Relaxed structures: Fe6Al2B

In Fe6Al2B, a fraction x of the Al atoms was replaced by Ga. Every composition used one cell of 9 atoms with 2 of these sites, and the atoms and the lattice relaxed.

Fe6AlGaB (P-6), spin-polarized, relaxed in r2SCAN (VASP):
{"group": "P-6", "cell": {"a": 6.431, "c": 2.901}, "sites": [["Al", "1c", "1/3", "2/3", 0], ["B", "1b", 0, 0, 0.5], ["Fe", "3j", 0.0004, 0.7606, 0], ["Fe", "3k", 0.3608, 0.0001, 0.5], ["Ga", "1e", "2/3", "1/3", 0]]}

Fe6Ga2B (P-62m), spin-polarized, relaxed in r2SCAN (VASP):
{"group": "P-62m", "cell": {"a": 6.43, "c": 2.916}, "sites": [["B", "1b", 0, 0, 0.5], ["Fe", "3f", 0, 0.7603, 0], ["Fe", "3g", 0, 0.3601, 0.5], ["Ga", "2c", "1/3", "2/3", 0]]}
